In2B5P2Sb5 (Cm)

In2B5P2Sb5 was built from In2Ga5As2Sb5 (Cm; itself made from GaSb by substitution) by replacing As by P, then replacing Ga by B.

How was it computed?
VASP relaxed the cell in PBEsol, with PBE PAW potentials (B, P, In_d, Sb), a 520 eV cutoff, Gaussian smearing of 0.1 eV. A copy was also relaxed with the machine-learned potential PET-OMat-S.

Computing times, on virtual CPUs of a shared server
Method | k-points | One run
PBEsol (VASP) | 8×8×4 | 2.3 min on 6 CPUs
PET-OMat-S | n/a | under 1 s on 1 CPU
One run is the wall time to compute the 14-atom cell from scratch, at fixed geometry with those k-points, plus any analysis of its bands, orbitals and charges, which differs between methods.

The density of states is a broadened average over interpolated bands, and can be 20% or more from the value at the Fermi level itself. The formation energy's elemental references include orthorhombic P.

Where are the atoms?
data_In2B5P2Sb5
_symmetry_space_group_name_H-M 'Cm'
_symmetry_Int_Tables_number 8
_cell_length_a 16.195
_cell_length_b 3.505
_cell_length_c 9.6
_cell_angle_alpha 90
_cell_angle_beta 106.06
_cell_angle_gamma 90
loop_
_atom_site_label
_atom_site_fract_x
_atom_site_fract_y
_atom_site_fract_z
B1 0.0242 0 0.0256
B2 0.7133 0 0.1083
B3 0.3151 0 0.9062
B4 0.8453 0 0.5702
B5 0.3837 0 0.2423
P1 0.5873 0 0.0201
P2 0.2764 0 0.0849
In1 0.5632 0 0.7457
In2 0.1069 0 0.425
Sb1 0.1971 0 0.7145
Sb2 0.7294 0 0.3615
Sb3 0.8869 0 0.839
Sb4 0.4121 0 0.5014
Sb5 0.959 0 0.2053

What is known of its stability?
At 0 K, PET-OMat-S finds a vibration that is very soft or unstable. In PBEsol it is unstable against its elements.

What does the calculation predict?
Method | Formation energy (eV/atom) | Volume per atom (Å³) | Density of states within 0.4 eV of E_F (states/eV per atom)
PBEsol | 0.340 | 18.70 | 0.21
PET-OMat-S | 0.356 | 19.62 | n/a

It has no band gap in PBEsol.